Relaxed structures: TiS

Biaxial strain was applied to TiS in the (10-10) plane. Positive strain is tensile. The atoms and the rest of the lattice relaxed, so that the only stress is the imposed one.

TiS (P63/mmc), relaxed in LDA (VASP):
{"group": "P6_3/mmc", "cell": {"a": 3.188, "c": 6.364}, "sites": [["S", "2c", "1/3", "2/3", 0.25], ["Ti", "2a", 0, 0, 0]]}

TiS (P63/mmc), relaxed in vdW-DF3-opt1 (Quantum ESPRESSO):
{"group": "P6_3/mmc", "cell": {"a": 3.228, "c": 6.42}, "sites": [["S", "2c", "1/3", "2/3", 0.25], ["Ti", "2a", 0, 0, 0]]}

TiS (P63/mmc), -0.8% biaxial strain in the (10-10) plane, relaxed in r2SCAN (our DFT code):
{"group": "Cmcm", "cell": {"a": 3.241, "b": 5.707, "c": 6.364}, "sites": [["S", "4c", 0, 0.3319, 0.75], ["Ti", "4a", 0, 0, 0]]}

TiS (P63/mmc), -0.8% biaxial strain in the (10-10) plane, relaxed in PBEsol (our DFT code):
{"group": "Cmcm", "cell": {"a": 3.181, "b": 5.598, "c": 6.356}, "sites": [["S", "4c", 0, 0.3318, 0.75], ["Ti", "4a", 0, 0, 0]]}

TiS (P63/mmc), -0.8% biaxial strain in the (10-10) plane, relaxed in r2SCAN+rVV10 (VASP):
{"group": "Cmcm", "cell": {"a": 3.23, "b": 5.685, "c": 6.372}, "sites": [["S", "4c", 0, 0.3318, 0.75], ["Ti", "4a", 0, 0, 0]]}

TiS (P63/mmc), -0.8% biaxial strain in the (10-10) plane, relaxed in HSE06 (our DFT code):
{"group": "Cmcm", "cell": {"a": 3.187, "b": 5.62, "c": 6.398}, "sites": [["S", "4c", 0, 0.332, 0.75], ["Ti", "4a", 0, 0, 0]]}

TiS (P63/mmc), -0.8% biaxial strain in the (10-10) plane, relaxed in HISS (our DFT code):
{"group": "Cmcm", "cell": {"a": 3.178, "b": 5.618, "c": 6.378}, "sites": [["S", "4c", 0, 0.3319, 0.75], ["Ti", "4a", 0, 0, 0]]}

TiS (P63/mmc), -0.8% biaxial strain in the (10-10) plane, relaxed in LDA (CP2K):
{"group": "Cmcm", "cell": {"a": 3.163, "b": 5.565, "c": 6.279}, "sites": [["S", "4c", 0, 0.3318, 0.75], ["Ti", "4a", 0, 0, 0]]}

TiS (P63/mmc), -1.6% biaxial strain in the (10-10) plane, relaxed in r2SCAN (our DFT code):
{"group": "Cmcm", "cell": {"a": 3.215, "b": 5.754, "c": 6.313}, "sites": [["S", "4c", 0, 0.3303, 0.75], ["Ti", "4a", 0, 0, 0]]}

TiS (P63/mmc), -1.6% biaxial strain in the (10-10) plane, relaxed in PBEsol (our DFT code):
{"group": "Cmcm", "cell": {"a": 3.156, "b": 5.641, "c": 6.304}, "sites": [["S", "4c", 0, 0.3302, 0.75], ["Ti", "4a", 0, 0, 0]]}

TiS (P63/mmc), -1.6% biaxial strain in the (10-10) plane, relaxed in r2SCAN+rVV10 (VASP):
{"group": "Cmcm", "cell": {"a": 3.204, "b": 5.732, "c": 6.321}, "sites": [["S", "4c", 0, 0.3302, 0.75], ["Ti", "4a", 0, 0, 0]]}

TiS (P63/mmc), -1.6% biaxial strain in the (10-10) plane, relaxed in HSE06 (our DFT code):
{"group": "Cmcm", "cell": {"a": 3.161, "b": 5.661, "c": 6.346}, "sites": [["S", "4c", 0, 0.3305, 0.75], ["Ti", "4a", 0, 0, 0]]}

TiS (P63/mmc), -1.6% biaxial strain in the (10-10) plane, relaxed in HISS (our DFT code):
{"group": "Cmcm", "cell": {"a": 3.152, "b": 5.659, "c": 6.327}, "sites": [["S", "4c", 0, 0.3304, 0.75], ["Ti", "4a", 0, 0, 0]]}

TiS (P63/mmc), -1.6% biaxial strain in the (10-10) plane, relaxed in LDA (CP2K):
{"group": "Cmcm", "cell": {"a": 3.138, "b": 5.608, "c": 6.228}, "sites": [["S", "4c", 0, 0.3302, 0.75], ["Ti", "4a", 0, 0, 0]]}

TiS (P63/mmc), -2.4% biaxial strain in the (10-10) plane, relaxed in r2SCAN (our DFT code):
{"group": "Cmcm", "cell": {"a": 3.189, "b": 5.8, "c": 6.262}, "sites": [["S", "4c", 0, 0.3286, 0.75], ["Ti", "4a", 0, 0, 0]]}

TiS (P63/mmc), -2.4% biaxial strain in the (10-10) plane, relaxed in PBEsol (our DFT code):
{"group": "Cmcm", "cell": {"a": 3.13, "b": 5.685, "c": 6.253}, "sites": [["S", "4c", 0, 0.3284, 0.75], ["Ti", "4a", 0, 0, 0]]}

TiS (P63/mmc), -2.4% biaxial strain in the (10-10) plane, relaxed in LDA (VASP):
{"group": "Cmcm", "cell": {"a": 3.112, "b": 5.654, "c": 6.211}, "sites": [["S", "4c", 0, 0.3283, 0.75], ["Ti", "4a", 0, 0, 0]]}

TiS (P63/mmc), -2.4% biaxial strain in the (10-10) plane, relaxed in vdW-DF3-opt1 (Quantum ESPRESSO):
{"group": "Cmcm", "cell": {"a": 3.151, "b": 5.725, "c": 6.266}, "sites": [["S", "4c", 0, 0.3283, 0.75], ["Ti", "4a", 0, 0, 0]]}

TiS (P63/mmc), -2.4% biaxial strain in the (10-10) plane, relaxed in r2SCAN+rVV10 (VASP):
{"group": "Cmcm", "cell": {"a": 3.178, "b": 5.779, "c": 6.269}, "sites": [["S", "4c", 0, 0.3285, 0.75], ["Ti", "4a", 0, 0, 0]]}

TiS (P63/mmc), -2.4% biaxial strain in the (10-10) plane, relaxed in HSE06 (our DFT code):
{"group": "Cmcm", "cell": {"a": 3.136, "b": 5.7, "c": 6.295}, "sites": [["S", "4c", 0, 0.3289, 0.75], ["Ti", "4a", 0, 0, 0]]}

TiS (P63/mmc), -2.4% biaxial strain in the (10-10) plane, relaxed in HISS (our DFT code):
{"group": "Cmcm", "cell": {"a": 3.126, "b": 5.706, "c": 6.275}, "sites": [["S", "4c", 0, 0.3286, 0.75], ["Ti", "4a", 0, 0, 0]]}

TiS (P63/mmc), -2.4% biaxial strain in the (10-10) plane, other dimensions held, relaxed in r2SCAN (our DFT code):
{"group": "Cmcm", "cell": {"a": 3.189, "b": 5.659, "c": 6.262}, "sites": [["S", "4c", 0, 0.3309, 0.75], ["Ti", "4a", 0, 0, 0]]}

TiS (P63/mmc), -2.4% biaxial strain in the (10-10) plane, other dimensions held, relaxed in r2SCAN+rVV10 (VASP):
{"group": "Cmcm", "cell": {"a": 3.178, "b": 5.639, "c": 6.269}, "sites": [["S", "4c", 0, 0.3308, 0.75], ["Ti", "4a", 0, 0, 0]]}
